Crystal record: Hf4TaNb2C7 (Cm)

This crystal was built from Hf4Nb3C7 (C2/m; itself made from HfC by substitution) by replacing 33.3% of the Nb by Ta in an ordered pattern.

How was it computed?
The geometry is from r2SCAN (VASP, 520 eV cutoff) under symmetry constraints. Values from PBEsol (VASP) and the machine-learned potential PET-MAD-S 1.6 follow a separate relaxation.

Computing times, on virtual CPUs of a shared Intel Xeon server
Method | k-points | One run
r2SCAN (VASP) | 10×10×3 | 3.4 min on 12 CPUs
PBEsol (VASP) | 10×10×3 | 3.6 min on 6 CPUs
SCAN (VASP) | 10×10×3 | 7 min on 8 CPUs
PET-MAD-S 1.6 | n/a | under 1 s on 1 CPU
One run is the wall time to compute the 14-atom cell from scratch, at fixed geometry with those k-points, plus any analysis of its bands, orbitals and charges, which differs between methods.

The formation energy's elemental references include diamond-cubic C. The density of states is a broadened average over interpolated bands, and can be 20% or more from the value at the Fermi level itself.

Where are the atoms?
Monoclinic, Cm (No. 8), with a = 10.710 Å, b = 3.221 Å, c = 9.668 Å, β = 95.8°
C 2a (0.4325, 0, 0.214), 2a (0.8606, 0, 0.928), 2a (0.2888, 0, 0.644), 2a (0.7098, 0, 0.354), 2a (0.1393, 0, 0.074), 2a (0.5690, 0, 0.787), 2a (0.0002, 0, 0.498)
Ta 2a (0.0703, 0, 0.285)
Nb 2a (0.5004, 0, 0.998), 2a (0.9292, 0, 0.716)
Hf 2a (0.3565, 0, 0.428), 2a (0.7862, 0, 0.141), 2a (0.2145, 0, 0.858), 2a (0.6429, 0, 0.573)

What does the calculation predict?
Formation energy (eV/atom): r2SCAN gives −1.010, PBEsol gives −0.899, PET-MAD-S 1.6 gives −0.970
Volume per atom (Å³): r2SCAN gives 11.85, PBEsol gives 11.63, PET-MAD-S 1.6 gives 11.83
Bulk modulus (GPa): PET-MAD-S 1.6 gives 245
Density of states within 0.4 eV of E_F (states/eV per atom): r2SCAN gives 0.25, PBEsol gives 0.26

It has no band gap in r2SCAN.

What is known of its stability?
At 0 K, PET-MAD-S 1.6 finds no imaginary vibration in a supercell of 56 atoms.